Crystal record: Ag4Cu3FeF12 (P-1)

The starting structure is that of AgCuF3 (P-1), with the Cu on one of its sites replaced by Fe.

VASP relaxed the atoms and the lattice in PBE+U, with PBE PAW potentials (F, Fe_pv, Cu, Ag), a 520 eV cutoff, Gaussian smearing of 0.05 eV, U = 5.3 eV on Fe d and 4×4×3 k-points along the computed cell's own vectors. r2SCAN was run once at that geometry, with no U, from the same starting spins. The spins are collinear and spin–orbit coupling is left out, so no moment has an orbital part. An atom's moment is the part within a sphere round it, so the atoms' moments needn't add up to the cell's. In a test, such moments on V to Ni lay typically 0.2 to 0.4 μB from measured ordered moments. In a test, a search of spin orders like the one below ended with antiparallel spins for three in four known antiferromagnets, and with parallel ones for seven in eight ferromagnets.

Computing times, on virtual CPUs of a shared server
Method | k-points | Work | Runs | Total CPU time
PBE+U (VASP) | 4×4×3 | 1 cell of 20 atoms, relaxed | 11 | 35 h
r2SCAN (VASP) | 4×4×3 | 1 cell of 20 atoms, fixed geometry | 1 | 3.2 h
A total includes any relaxation, mostly from another method's geometry, and further runs for band edges, spin states, other properties or references, whose cells and meshes can differ.

In a metal, r2SCAN tends to overstate moments. The PBE+U formation energy is against the pure elements, each relaxed by the same method but with no U on Fe. It includes the fitted corrections of Wang et al. (2021) that the Materials Project uses: −0.462 eV for each F and −2.256 eV for each Fe. In a test on known compounds, such values lay typically 0.05 eV per atom from measured enthalpies, and over 0.18 in one case of ten. It doesn't show whether the crystal is stable against other compounds.

The crystal is triclinic (P-1). Its 20-atom cell in fractional coordinates:
a, b, c = 5.746, 5.728, 8.17 Å; α, β, γ = 89.93°, 90.22°, 86.23°
F 0.7103 0.7162 0.9546
F 0.2897 0.2838 0.0454
F 0.764 0.1751 0.0678
F 0.236 0.8249 0.9322
F 0.7201 0.717 0.54
F 0.2799 0.283 0.46
F 0.7651 0.1997 0.4635
F 0.2349 0.8003 0.5365
F 0.0205 0.4316 0.7606
F 0.9795 0.5684 0.2394
F 0.5414 0.1073 0.7761
F 0.4586 0.8927 0.2239
Fe 0.5 0 0
Cu 0 0.5 0
Cu 0 0.5 0.5
Cu 0.5 0 0.5
Ag 0.4603 0.5214 0.735
Ag 0.5397 0.4786 0.265
Ag 0.9709 0.0084 0.731
Ag 0.0291 0.9916 0.269

Spin moments in μB, in the same order of atoms:
PBE+U: 0.04 0.04 0.08 0.08 −0.06 −0.06 −0.05 −0.05 −0.06 −0.06 0.08 0.08 4.39 −0.49 −0.50 −0.54 0.00 0.00 0.00 0.00
r2SCAN: 0.06 0.06 0.10 0.10 −0.02 −0.02 −0.04 −0.04 −0.03 −0.03 0.10 0.10 4.24 −0.54 0.26 −0.57 0.01 0.01 0.01 0.01

Property | Method and value
Net spin moment of the 20-atom cell | PBE+U gives 3.00 μB, r2SCAN gives 3.87 μB
Formation energy | PBE+U gives −1.707 eV/atom
Volume | PBE+U gives 13.42 Å³ per atom

In PBE+U the state given has antiparallel spins that don't cancel, and no gap or one of under 0.1 eV. Its spins started with sizes of 5 μB on Fe and 1 μB on Cu. The crystal was first relaxed from a start with parallel spins, and two other patterns of signs were then tried at that geometry. The lower lay 9 meV per atom of Cu or Fe below the first state, so it was relaxed in its turn and is the one given. The first had parallel spins, with a net moment of 7.00 μB for this cell. So small a difference leaves the true order open. The relaxation kept the symmetry of the atoms and their starting spins. Any distortions of under 0.02 Å were then averaged out. r2SCAN reached another spin state than PBE+U did.